Relaxed structures: GaAlB4N6

The amount of Si in GaAlB4N6 was varied, by putting it in place of one B atom (site 3 of 4) in cells of 48 and 12 atoms. In each cell the atoms and the lattice relaxed.

Si substituting for B (site 3 of 4) in GaAlB4N6 (P3m1), 6.25% Si, spin-polarized, relaxed in PBE (Quantum ESPRESSO):
{"group": "P3m1", "cell": {"a": 5.575, "c": 13.933}, "sites": [["Al", "1b", "1/3", "2/3", 0.1685], ["Al", "3d", 0.3248, 0.1624, 0.1704], ["B", "1a", 0, 0, 0.3404], ["B", "1b", "1/3", "2/3", 0.4864], ["B", "1b", "1/3", "2/3", 0.8382], ["B", "3d", 0.3352, 0.1676, 0.4872], ["B", "3d", 0.3357, 0.1678, 0.8366], ["B", "3d", 0.5, 0, 0.3351], ["B", "3d", 0.5043, 0.0086, 0.9893], ["Ga", "1a", 0, 0, 0.6646], ["Ga", "3d", 0.001, 0.5005, 0.6644], ["N", "1a", 0, 0, 0.235], ["N", "1a", 0, 0, 0.5248], ["N", "1a", 0, 0, 0.8739], ["N", "1b", "1/3", "2/3", 0.0297], ["N", "1b", "1/3", "2/3", 0.3747], ["N", "1b", "1/3", "2/3", 0.7297], ["N", "3d", 0.0002, 0.5001, 0.5247], ["N", "3d", 0.3342, 0.1671, 0.7287], ["N", "3d", 0.3352, 0.1676, 0.3763], ["N", "3d", 0.3628, 0.1814, 0.0291], ["N", "3d", 0.5002, 0.0004, 0.877], ["N", "3d", 0.5004, 0.0008, 0.2252], ["Si", "1a", 0, 0, 0.0025]]}

Si substituting for B (site 3 of 4) in GaAlB4N6 (P3m1), 25% Si, relaxed in PBE (Quantum ESPRESSO):
12
Lattice="2.819 0 0 -1.4095 2.4413 0 0 0 14.3525" pbc="T T T"
N 0 1.628 0.692
Al 0 1.628 2.591
N 1.409 0.814 3.369
B 1.409 0.814 4.882
N 0 1.628 5.433
B 0 1.628 6.979
N 1.409 0.814 7.505
Ga 1.409 0.814 9.453
N 0 1.628 10.346
B 0 1.628 11.843
N 1.409 0.814 12.399
Si 1.409 0.814 14.213
